Relaxed structures: Si4Ge3Sn

Biaxial strain was applied to Si4Ge3Sn in the (001) plane. Positive strain is tensile. Indices refer to the conventional cell of the ordered crystal (Pm). The atoms and the rest of the lattice relaxed, so that the only stress is the imposed one.

Si4Ge3Sn (Pm), relaxed in PBEsol (VASP):
{"group": "Pm", "cell": {"a": 6.568, "b": 3.98, "c": 6.89, "beta": 90.07}, "sites": [["Ge", "1a", 0.0376, 0, 0.3342], ["Ge", "1a", 0.5713, 0, 0.6855], ["Ge", "1b", 0.0697, 0.5, 0.8338], ["Si", "1a", 0.9395, 0, 0.6726], ["Si", "1b", 0.4403, 0.5, 0.8355], ["Si", "1b", 0.5737, 0.5, 0.1465], ["Si", "1b", 0.9316, 0.5, 0.1615], ["Sn", "1a", 0.4362, 0, 0.3304]]}

Si4Ge3Sn (Pm), -2% biaxial strain in the (001) plane, relaxed in PBEsol (VASP):
{"group": "Pm", "cell": {"a": 6.436, "b": 3.901, "c": 6.971, "beta": 90.1}, "sites": [["Ge", "1a", 0.0361, 0, 0.3365], ["Ge", "1a", 0.5704, 0, 0.6835], ["Ge", "1b", 0.0686, 0.5, 0.8361], ["Si", "1a", 0.9409, 0, 0.6716], ["Si", "1b", 0.4404, 0.5, 0.8362], ["Si", "1b", 0.5728, 0.5, 0.1433], ["Si", "1b", 0.9332, 0.5, 0.1604], ["Sn", "1a", 0.4376, 0, 0.3326]]}

Si4Ge3Sn (Pm), -1% biaxial strain in the (001) plane, relaxed in PBEsol (VASP):
{"group": "Pm", "cell": {"a": 6.501, "b": 3.94, "c": 6.93, "beta": 90.09}, "sites": [["Ge", "1a", 0.0369, 0, 0.3354], ["Ge", "1a", 0.5708, 0, 0.6845], ["Ge", "1b", 0.0692, 0.5, 0.8349], ["Si", "1a", 0.9402, 0, 0.6721], ["Si", "1b", 0.4403, 0.5, 0.8358], ["Si", "1b", 0.5733, 0.5, 0.1449], ["Si", "1b", 0.9324, 0.5, 0.1608], ["Sn", "1a", 0.4369, 0, 0.3315]]}

Si4Ge3Sn (Pm), +1% biaxial strain in the (001) plane, relaxed in PBEsol (VASP):
{"group": "Pm", "cell": {"a": 6.633, "b": 4.02, "c": 6.856, "beta": 90.06}, "sites": [["Ge", "1a", 0.0381, 0, 0.3332], ["Ge", "1a", 0.5716, 0, 0.6865], ["Ge", "1b", 0.0701, 0.5, 0.8329], ["Si", "1a", 0.9391, 0, 0.6732], ["Si", "1b", 0.4403, 0.5, 0.8352], ["Si", "1b", 0.5742, 0.5, 0.1478], ["Si", "1b", 0.9309, 0.5, 0.1618], ["Sn", "1a", 0.4357, 0, 0.3295]]}

Si4Ge3Sn (Pm), +2% biaxial strain in the (001) plane, relaxed in PBEsol (VASP):
{"group": "Pm", "cell": {"a": 6.698, "b": 4.06, "c": 6.824, "beta": 90.05}, "sites": [["Ge", "1a", 0.0389, 0, 0.3323], ["Ge", "1a", 0.5717, 0, 0.6873], ["Ge", "1b", 0.0702, 0.5, 0.8321], ["Si", "1a", 0.9385, 0, 0.6737], ["Si", "1b", 0.4402, 0.5, 0.835], ["Si", "1b", 0.5748, 0.5, 0.1489], ["Si", "1b", 0.9304, 0.5, 0.1623], ["Sn", "1a", 0.4353, 0, 0.3284]]}

Si4Ge3Sn (Pm), +2% biaxial strain in the (001) plane, other dimensions held, relaxed in PBEsol (VASP):
{"group": "Pm", "cell": {"a": 6.698, "b": 4.06, "c": 6.89, "beta": 90.13}, "sites": [["Ge", "1a", 0.0388, 0, 0.333], ["Ge", "1a", 0.5713, 0, 0.6865], ["Ge", "1b", 0.0699, 0.5, 0.833], ["Si", "1a", 0.9388, 0, 0.6733], ["Si", "1b", 0.4404, 0.5, 0.8354], ["Si", "1b", 0.5744, 0.5, 0.1481], ["Si", "1b", 0.9305, 0.5, 0.1621], ["Sn", "1a", 0.436, 0, 0.3287]]}
